TiNbMo2N4 (P-3m1)

This crystal was built from HfNbMo2N4 (P3m1; itself made from NbN by substitution) by rearranging the Nb and Hf atoms into a pattern of space group P-3m1, then replacing Hf by Ti.

Method
r2SCAN: meta-GGA DFT (VASP), gave the structure
PBEsol: plane-wave DFT (VASP), relaxed for itself
MACE-MPA-0: machine-learned potential, relaxed for itself

Computing times, on virtual CPUs of a shared AMD EPYC server
Method | k-points | One run
r2SCAN (VASP) | 12×12×2 | not given
r2SCAN (GPAW) | 12×12×2 | 12 min on 8 CPUs
PBEsol (VASP) | 12×12×2 | not given
v2-sregTM (VASP) | 12×12×2 | not given
MACE-MPA-0 | n/a | under 1 s on 1 CPU
One run is the wall time to compute the 16-atom cell from scratch, at fixed geometry with those k-points, plus any analysis of its bands, orbitals and charges, which differs between methods.

The density of states is a broadened average over interpolated bands, and can be 20% or more from the value at the Fermi level itself. A review of the runs doubts the density of states, as the average over energy may be far from the value at the Fermi level itself, and can even change the other way.

Structure
The crystal is trigonal (P-3m1). Its primitive cell in POSCAR format:
TiNbMo2N4
1.0
2.9234 0 0
-1.4617 2.5317 0
0 0 21.8142
N Nb Ti Mo
8 2 2 4
Direct
0.3333 0.6667 0.1259
0.3333 0.6667 0.6259
0.3333 0.6667 0.0021
0.3333 0.6667 0.5037
0.3333 0.6667 0.379
0.3333 0.6667 0.8728
0.3333 0.6667 0.2498
0.3333 0.6667 0.7482
0.6667 0.3333 0.3169
0 0 0.935
0.6667 0.3333 0.8124
0 0 0.4395
0 0 0.1895
0 0 0.6899
0.6667 0.3333 0.0624
0.6667 0.3333 0.562

Properties
Formation energy (eV/atom): r2SCAN gives −0.947, PBEsol gives −0.999, MACE-MPA-0 gives −0.821
Volume per atom (Å³): r2SCAN gives 10.09, PBEsol gives 9.86, MACE-MPA-0 gives 10.15
Bulk modulus (GPa): MACE-MPA-0 gives 325
Density of states within 0.4 eV of E_F (states/eV per atom): r2SCAN gives 0.53, PBEsol gives 0.52

It has no band gap in r2SCAN, and the states at the Fermi level are mainly Mo d and Ti d.

Stability
At 0 K, MACE-MPA-0 finds no imaginary vibration in a supercell of 64 atoms.